Tetragonal Hf8Co4CuRh3 from first principles

This crystal was built from Hf2MnRh (P4/mmm) by replacing Mn by Co, then replacing 25% of the Rh by Cu in an ordered pattern.

Method
Structure relaxed by r2SCAN in the program VASP. Relaxed separately: PBEsol (Quantum ESPRESSO) and the machine-learned potential PET-OMat-S.

Computing times, on virtual CPUs of a shared Intel Xeon server
Method | k-points | One run
r2SCAN (VASP) | 5×5×5 | not given
r2SCAN (GPAW) | 5×5×5 | 44 min on 8 CPUs
PBEsol (Quantum ESPRESSO) | 5×5×5 | not given
PET-OMat-S | n/a | under 1 s on 1 CPU
PBEsol+DMFT (w2dynamics) | 6×6×6 | not given
One run is the wall time to compute the 16-atom cell from scratch, at fixed geometry with those k-points, plus any analysis of its bands, orbitals and charges, which differs between methods. DMFT's k-points and times are for primitive cells, which can have fewer atoms, and one run covers its bands and all the iterations of its loop.

r2SCAN tends to overstate a metal's moments. The density of states is a broadened average over interpolated bands, and can be 20% or more from the value at the Fermi level itself. The spins were started parallel, and another order may lie lower.

Properties
Property | r2SCAN | PBEsol | PET-OMat-S
Formation energy (eV/atom) | −0.584 | −0.519 | −0.528
Spin moment per atom (μB) | 0.31 | 0.09 | n/a
Volume per atom (Å³) | 16.45 | 15.87 | 16.51
Bulk modulus (GPa) | n/a | n/a | 154
Density of states within 0.4 eV of E_F (states/eV per atom) | 0.61 | 0.90 | n/a

It has no band gap in r2SCAN. Dynamical mean-field theory (PBEsol+DMFT in w2dynamics; U = 7.3 eV and J = 0.88 eV on Co d; U = 4.5 eV and J = 0.67 eV on Rh d) describes the paramagnet at 600 K. Such results depend on U and J. The paramagnet is a Fermi liquid. It has a mass enhancement of 1.4 and no large unscreened d moment.

Stability
At 0 K, PET-OMat-S finds no imaginary vibration in a supercell of 64 atoms. Its r2SCAN energy of mixing from Hf2CoRh and Hf2CoCu in the P4/mmm structure is −72 meV/atom.

Structure
The crystal is tetragonal (I4/mmm). Its primitive cell in POSCAR format:
Hf8Co4CuRh3
1.0
0 6.4292 0
-6.4292 0 0
3.2146 3.2146 6.3667
Co Cu Rh Hf
4 1 3 8
Direct
0.25 0.75 0
0.25 0.25 0
0.75 0.75 0
0.75 0.25 0
0 0 0.5
0 0.5 0.5
0.5 0 0.5
0.5 0.5 0.5
0.879 0.121 0.2439
0.879 0.623 0.2439
0.377 0.121 0.2439
0.377 0.623 0.2439
0.623 0.377 0.7561
0.623 0.879 0.7561
0.121 0.377 0.7561
0.121 0.879 0.7561